Relaxed structures: YBaCuRuO5

Biaxial strain was applied to YBaCuRuO5 in the (001) plane. Positive strain is tensile. The atoms and the rest of the lattice relaxed, so that the only stress is the imposed one.

YBaCuRuO5 (P4mm), -0.8% biaxial strain in the (001) plane, spin-polarized, relaxed in PBEsol (VASP):
{"group": "P4mm", "cell": {"a": 3.87, "c": 7.514}, "sites": [["Ba", "1b", 0.5, 0.5, 0.9817], ["Cu", "1a", 0, 0, 0.2627], ["O", "1a", 0, 0, 0.9449], ["O", "2c", 0, 0.5, 0.2783], ["O", "2c", 0, 0.5, 0.6545], ["Ru", "1a", 0, 0, 0.6813], ["Y", "1b", 0.5, 0.5, 0.4516]]}

YBaCuRuO5 (P4mm), +0.8% biaxial strain in the (001) plane, spin-polarized, relaxed in PBEsol (VASP):
{"group": "P4mm", "cell": {"a": 3.932, "c": 7.395}, "sites": [["Ba", "1b", 0.5, 0.5, 0.9785], ["Cu", "1a", 0, 0, 0.2617], ["O", "1a", 0, 0, 0.9475], ["O", "2c", 0, 0.5, 0.2778], ["O", "2c", 0, 0.5, 0.6562], ["Ru", "1a", 0, 0, 0.6812], ["Y", "1b", 0.5, 0.5, 0.451]]}

YBaCuRuO5 (P4mm), +1.6% biaxial strain in the (001) plane, spin-polarized, relaxed in PBEsol (VASP):
{"group": "P4mm", "cell": {"a": 3.963, "c": 7.341}, "sites": [["Ba", "1b", 0.5, 0.5, 0.9771], ["Cu", "1a", 0, 0, 0.261], ["O", "1a", 0, 0, 0.9487], ["O", "2c", 0, 0.5, 0.2776], ["O", "2c", 0, 0.5, 0.657], ["Ru", "1a", 0, 0, 0.6812], ["Y", "1b", 0.5, 0.5, 0.4508]]}

YBaCuRuO5 (P4mm), +1.6% biaxial strain in the (001) plane, other dimensions held, spin-polarized, relaxed in PBEsol (VASP):
{"group": "P4mm", "cell": {"a": 3.963, "c": 7.451}, "sites": [["Ba", "1b", 0.5, 0.5, 0.9783], ["Cu", "1a", 0, 0, 0.2634], ["O", "1a", 0, 0, 0.9452], ["O", "2c", 0, 0.5, 0.2791], ["O", "2c", 0, 0.5, 0.6555], ["Ru", "1a", 0, 0, 0.6811], ["Y", "1b", 0.5, 0.5, 0.4508]]}
